Relaxed structures: Cr5Al8

In Cr5Al8, one Al atom in 16 (next to 9 Al and 3 Cr) was replaced by Si or Ge. All runs used one cell of 26 atoms, in which the atoms and the lattice relaxed.

Cr5Al8 (R3m), spin-polarized, relaxed in r2SCAN (doubtful):
{"group": "R3m", "cell": {"a": 13.002, "c": 7.903}, "sites": [["Al", "3a", 0, 0, 0.5051], ["Al", "9b", 0.0756, 0.1511, 0.7795], ["Al", "9b", 0.0994, 0.5497, 0.0967], ["Al", "9b", 0.2169, 0.4339, 0.2454], ["Al", "18c", 0.0439, 0.3398, 0.8655], ["Cr", "3a", 0, 0, 0.0397], ["Cr", "9b", 0.0983, 0.5491, 0.751], ["Cr", "9b", 0.1472, 0.0736, 0.255], ["Cr", "9b", 0.2143, 0.4285, 0.6138]]}

Si substituting for Al (next to 9 Al and 3 Cr) in Cr5Al8 (R3m), 1 in 16, spin-polarized, relaxed in r2SCAN (doubtful):
{"group": "R3m", "cell": {"a": 12.821, "c": 7.875}, "sites": [["Al", "9b", 0.0749, 0.1497, 0.7766], ["Al", "9b", 0.097, 0.5485, 0.0901], ["Al", "9b", 0.2182, 0.4364, 0.2412], ["Al", "18c", 0.0516, 0.3441, 0.8704], ["Cr", "3a", 0, 0, 0.0345], ["Cr", "9b", 0.0996, 0.5498, 0.752], ["Cr", "9b", 0.1388, 0.0694, 0.2631], ["Cr", "9b", 0.2163, 0.4325, 0.6121], ["Si", "3a", 0, 0, 0.4993]]}

Si substituting for Al (next to 9 Al and 3 Cr) in Cr5Al8 (R3m), 1 in 16, spin-polarized, relaxed in PBEsol:
{"group": "R3m", "cell": {"a": 12.567, "c": 7.801}, "sites": [["Al", "9b", 0.0957, 0.5479, 0.0923], ["Al", "9b", 0.1478, 0.0739, 0.2296], ["Al", "9b", 0.213, 0.4259, 0.2316], ["Al", "18c", 0.0043, 0.384, 0.469], ["Cr", "3a", 0, 0, 0.9805], ["Cr", "9b", 0.0716, 0.1432, 0.7315], ["Cr", "9b", 0.109, 0.5545, 0.7227], ["Cr", "9b", 0.2153, 0.1077, 0.9059], ["Si", "3a", 0, 0, 0.5029]]}

Ge substituting for Al (next to 9 Al and 3 Cr) in Cr5Al8 (R3m), 1 in 16, spin-polarized, relaxed in r2SCAN (doubtful):
{"group": "R3m", "cell": {"a": 13.064, "c": 7.855}, "sites": [["Al", "9b", 0.0754, 0.1508, 0.7786], ["Al", "9b", 0.0975, 0.5488, 0.0985], ["Al", "9b", 0.2164, 0.4327, 0.2487], ["Al", "18c", 0.0457, 0.3396, 0.8644], ["Cr", "3a", 0, 0, 0.0369], ["Cr", "9b", 0.0989, 0.5494, 0.7537], ["Cr", "9b", 0.1469, 0.0735, 0.2562], ["Cr", "9b", 0.2158, 0.4316, 0.609], ["Ge", "3a", 0, 0, 0.5046]]}

Ge substituting for Al (next to 9 Al and 3 Cr) in Cr5Al8 (R3m), 1 in 16, spin-polarized, relaxed in PBEsol:
{"group": "R3m", "cell": {"a": 12.685, "c": 7.759}, "sites": [["Al", "9b", 0.0733, 0.1466, 0.7777], ["Al", "9b", 0.092, 0.546, 0.1005], ["Al", "9b", 0.2141, 0.4282, 0.2421], ["Al", "18c", 0.0506, 0.3374, 0.8634], ["Cr", "3a", 0, 0, 0.0273], ["Cr", "9b", 0.1098, 0.2196, 0.095], ["Cr", "9b", 0.1436, 0.0718, 0.2607], ["Cr", "9b", 0.2201, 0.4402, 0.6085], ["Ge", "3a", 0, 0, 0.5007]]}
